Relaxed structures: ZrNbGa

A uniaxial stress strained ZrNbGa along [110]. Positive strain is tensile. Indices refer to the conventional cell of the ordered crystal (I4/mmm). The atoms and the rest of the lattice relaxed, so that the only stress is the imposed one.

ZrNbGa (I4/mmm), relaxed in PBEsol (GPAW):
{"group": "I4/mmm", "cell": {"a": 3.823, "c": 15.101}, "sites": [["Ga", "4e", 0, 0, 0.3652], ["Nb", "4c", 0, 0.5, 0], ["Zr", "4e", 0, 0, 0.1785]]}

ZrNbGa (I4/mmm), +1% uniaxial strain along [110], relaxed in r2SCAN (VASP):
{"group": "Fmmm", "cell": {"a": 5.446, "b": 5.507, "c": 15.189}, "sites": [["Ga", "8i", 0, 0, 0.3655], ["Nb", "8e", 0.25, 0.25, 0], ["Zr", "8i", 0, 0, 0.1778]]}

ZrNbGa (I4/mmm), +1% uniaxial strain along [110], relaxed in PBEsol (GPAW):
{"group": "Fmmm", "cell": {"a": 5.401, "b": 5.461, "c": 15.062}, "sites": [["Ga", "8i", 0, 0, 0.3651], ["Nb", "8e", 0.25, 0.25, 0], ["Zr", "8i", 0, 0, 0.1779]]}

ZrNbGa (I4/mmm), +2% uniaxial strain along [110], relaxed in r2SCAN (VASP):
{"group": "Fmmm", "cell": {"a": 5.44, "b": 5.561, "c": 15.154}, "sites": [["Ga", "8i", 0, 0, 0.3654], ["Nb", "8e", 0.25, 0.25, 0], ["Zr", "8i", 0, 0, 0.1773]]}

ZrNbGa (I4/mmm), +2% uniaxial strain along [110], relaxed in PBEsol (GPAW):
{"group": "Fmmm", "cell": {"a": 5.396, "b": 5.515, "c": 15.026}, "sites": [["Ga", "8i", 0, 0, 0.365], ["Nb", "8e", 0.25, 0.25, 0], ["Zr", "8i", 0, 0, 0.1774]]}

ZrNbGa (I4/mmm), +3% uniaxial strain along [110], relaxed in r2SCAN (VASP):
{"group": "Fmmm", "cell": {"a": 5.434, "b": 5.616, "c": 15.121}, "sites": [["Ga", "8i", 0, 0, 0.3654], ["Nb", "8e", 0.25, 0.25, 0], ["Zr", "8i", 0, 0, 0.1769]]}

ZrNbGa (I4/mmm), +3% uniaxial strain along [110], relaxed in PBEsol (GPAW):
{"group": "Fmmm", "cell": {"a": 5.392, "b": 5.569, "c": 14.99}, "sites": [["Ga", "8i", 0, 0, 0.365], ["Nb", "8e", 0.25, 0.25, 0], ["Zr", "8i", 0, 0, 0.1769]]}

ZrNbGa (I4/mmm), +3% uniaxial strain along [110], other dimensions held, relaxed in r2SCAN (VASP):
{"group": "Fmmm", "cell": {"a": 5.452, "b": 5.616, "c": 15.225}, "sites": [["Ga", "8i", 0, 0, 0.3657], ["Nb", "8e", 0.25, 0.25, 0], ["Zr", "8i", 0, 0, 0.1771]]}

ZrNbGa (I4/mmm), +3% uniaxial strain along [110], other dimensions held, relaxed in PBEsol (GPAW):
{"group": "Fmmm", "cell": {"a": 5.407, "b": 5.569, "c": 15.101}, "sites": [["Ga", "8i", 0, 0, 0.3653], ["Nb", "8e", 0.25, 0.25, 0], ["Zr", "8i", 0, 0, 0.1772]]}
